Relaxed structures: Hf8C3N2

In Hf8C3N2, one C atom in 6 (site 2 of 2) was replaced by B, S or Se. All runs used one cell of 26 atoms, in which the atoms and the lattice relaxed.

Hf8C3N2 (C2/m), relaxed in r2SCAN:
{"group": "C2/m", "cell": {"a": 11.224, "b": 6.471, "c": 5.646, "beta": 110.04}, "sites": [["C", "2a", 0, 0, 0], ["C", "4h", 0, 0.2505, 0.5], ["Hf", "4i", 0.1222, 0, 0.7444], ["Hf", "4i", 0.1247, 0.5, 0.7333], ["Hf", "8j", 0.1241, 0.244, 0.2613], ["N", "4i", 0.2496, 0, 0.4988]]}

Hf8C3N2 (C2/m), relaxed in PBEsol:
{"group": "C2/m", "cell": {"a": 11.15, "b": 6.433, "c": 5.602, "beta": 109.97}, "sites": [["C", "2a", 0, 0, 0], ["C", "4h", 0, 0.2507, 0.5], ["Hf", "4i", 0.122, 0, 0.7442], ["Hf", "4i", 0.1247, 0.5, 0.7344], ["Hf", "8j", 0.1245, 0.244, 0.2615], ["N", "4i", 0.2499, 0, 0.5001]]}

B substituting for C (site 2 of 2) in Hf8C3N2 (C2/m), 1 in 6, relaxed in r2SCAN:
26
Lattice="0 -6.5031 0 -5.6281 3.2515 0.0074 -1.7579 3.2515 -10.6204" pbc="T T T"
Hf -3.637 3.238 -9.274
Hf -3.698 0.033 -9.208
Hf -6.47 1.586 -9.24
Hf -6.496 4.929 -9.223
B -2.725 -1.601 -7.963
N -5.538 0.007 -7.96
C -2.725 1.625 -7.963
N -5.541 3.258 -7.96
Hf -1.814 -3.265 -6.653
Hf -4.609 -1.665 -6.679
Hf -1.753 0.033 -6.719
Hf -4.583 1.678 -6.697
C -3.695 3.246 -5.299
Hf -2.805 -1.676 -3.918
Hf -5.613 -0.008 -3.879
Hf -2.805 1.661 -3.916
Hf -5.56 3.243 -3.942
N -1.848 -3.257 -2.656
N -1.845 -0.006 -2.651
C -4.661 -1.63 -2.65
C -4.661 1.614 -2.65
Hf -0.888 -4.928 -1.389
Hf -3.761 -3.26 -1.357
Hf -0.888 -1.59 -1.39
Hf -3.708 -0.008 -1.42
C -5.626 3.246 -0.001

B substituting for C (site 2 of 2) in Hf8C3N2 (C2/m), 1 in 6, relaxed in PBEsol:
26
Lattice="0 -6.4645 0 -5.5901 3.2322 0.0014 -1.7572 3.2322 -10.5442" pbc="T T T"
Hf -3.679 0.034 -9.152
Hf -6.43 1.577 -9.182
Hf -3.621 3.216 -9.211
Hf -6.457 4.899 -9.16
B -2.715 -1.593 -7.908
N -5.508 0.006 -7.903
C -2.715 1.615 -7.908
N -5.512 3.238 -7.911
Hf -1.752 0.034 -6.663
Hf -4.564 1.666 -6.654
Hf -1.81 -3.248 -6.605
Hf -4.591 -1.655 -6.632
C -3.675 3.227 -5.264
Hf -2.786 -1.665 -3.892
Hf -5.577 -0.007 -3.862
Hf -2.786 1.652 -3.89
Hf -5.524 3.224 -3.917
N -1.837 -3.237 -2.632
C -4.632 -1.619 -2.635
N -1.837 -0.005 -2.639
C -4.632 1.604 -2.635
Hf -0.888 -4.898 -1.379
Hf -3.739 -3.24 -1.353
Hf -0.888 -1.58 -1.382
Hf -3.687 -0.007 -1.408
C -5.588 3.227 -0.005

S substituting for C (site 2 of 2) in Hf8C3N2 (C2/m), 1 in 6, relaxed in r2SCAN:
26
Lattice="0 -6.5259 0 -5.651 3.2629 0.0085 -1.7629 3.2629 -10.6642" pbc="T T T"
Hf -6.391 1.583 -9.353
Hf -3.686 3.159 -9.372
Hf -3.746 0.116 -9.321
Hf -6.514 4.931 -9.283
S -2.735 -1.624 -7.996
N -5.565 -0.006 -8.006
C -2.735 1.629 -7.996
N -5.556 3.257 -7.977
Hf -1.724 0.116 -6.671
Hf -4.607 1.668 -6.7
Hf -1.784 -3.367 -6.62
Hf -4.73 -1.68 -6.631
C -3.709 -3.263 -5.31
Hf -2.813 -1.671 -3.929
Hf -5.635 0.006 -3.889
Hf -2.814 1.67 -3.924
Hf -5.587 3.259 -3.943
N -1.854 -3.262 -2.674
C -4.679 -1.626 -2.66
N -1.852 0.001 -2.654
C -4.679 1.628 -2.66
Hf -0.894 -4.934 -1.398
Hf -3.77 -3.266 -1.376
Hf -0.893 -1.593 -1.404
Hf -3.722 0.006 -1.43
C -5.648 3.263 -0.009

S substituting for C (site 2 of 2) in Hf8C3N2 (C2/m), 1 in 6, relaxed in PBEsol:
26
Lattice="0 -6.4876 0 -5.6142 3.2438 0.0027 -1.7623 3.2438 -10.5805" pbc="T T T"
Hf -3.728 0.111 -9.254
Hf -6.362 1.572 -9.278
Hf -3.665 3.148 -9.295
Hf -6.477 4.902 -9.21
S -2.725 -1.608 -7.935
N -5.535 -0.004 -7.939
C -2.725 1.62 -7.935
N -5.529 3.24 -7.928
Hf -4.588 1.659 -6.657
Hf -1.785 -3.34 -6.574
Hf -4.703 -1.672 -6.589
Hf -1.723 0.111 -6.615
C -3.691 3.242 -5.271
Hf -2.795 -1.663 -3.9
Hf -5.6 0.005 -3.867
Hf -2.796 1.661 -3.894
Hf -5.551 3.24 -3.916
N -1.844 -3.244 -2.647
C -4.651 -1.617 -2.643
N -1.844 0 -2.642
C -4.651 1.616 -2.643
Hf -0.893 -4.906 -1.389
Hf -3.751 -3.248 -1.37
Hf -0.892 -1.583 -1.395
Hf -3.703 0.005 -1.419
C -5.612 3.242 -0.016

Se substituting for C (site 2 of 2) in Hf8C3N2 (C2/m), 1 in 6, relaxed in r2SCAN:
26
Lattice="0 -6.5632 0 -5.6779 3.2816 0.0177 -1.7542 3.2816 -10.7008" pbc="T T T"
Hf -3.772 0.188 -9.386
Hf -6.357 1.601 -9.425
Hf -3.705 3.143 -9.443
Hf -6.529 4.982 -9.299
Se -2.735 -1.615 -8.021
N -5.575 0.014 -8.025
C -2.735 1.652 -8.021
N -5.573 3.295 -8
Hf -1.698 0.188 -6.656
Hf -4.62 1.701 -6.726
Hf -1.765 -3.42 -6.599
Hf -4.791 -1.68 -6.6
C -3.721 -3.28 -5.317
Hf -2.825 -1.703 -3.924
Hf -5.659 -0.008 -3.884
Hf -2.83 1.665 -3.93
Hf -5.609 3.256 -3.943
N -1.86 -3.298 -2.678
C -4.697 -1.655 -2.662
N -1.856 -0.016 -2.664
C -4.697 1.62 -2.662
Hf -0.891 -4.985 -1.418
Hf -3.785 -3.307 -1.381
Hf -0.886 -1.616 -1.412
Hf -3.735 -0.008 -1.44
C -5.673 3.284 -0.007

Se substituting for C (site 2 of 2) in Hf8C3N2 (C2/m), 1 in 6, relaxed in PBEsol:
26
Lattice="0 -6.5248 0 -5.6407 3.2624 0.0099 -1.7571 3.2624 -10.6142" pbc="T T T"
Hf -3.687 3.129 -9.362
Hf -3.755 0.177 -9.318
Hf -6.331 1.585 -9.345
Hf -6.495 4.947 -9.226
Se -2.728 -1.604 -7.958
N -5.549 0.01 -7.958
C -2.728 1.639 -7.958
N -5.548 3.272 -7.949
Hf -4.602 1.685 -6.681
Hf -1.769 -3.396 -6.554
Hf -4.765 -1.677 -6.561
Hf -1.701 0.177 -6.599
C -3.704 -3.264 -5.278
Hf -2.807 -1.689 -3.898
Hf -5.624 -0.005 -3.862
Hf -2.812 1.661 -3.898
Hf -5.573 3.242 -3.916
N -1.85 -3.274 -2.651
N -1.849 -0.012 -2.651
C -4.67 -1.64 -2.646
C -4.67 1.614 -2.646
Hf -0.892 -4.952 -1.404
Hf -3.767 -3.282 -1.376
Hf -0.887 -1.601 -1.405
Hf -3.716 -0.005 -1.43
C -5.636 3.261 -0.015
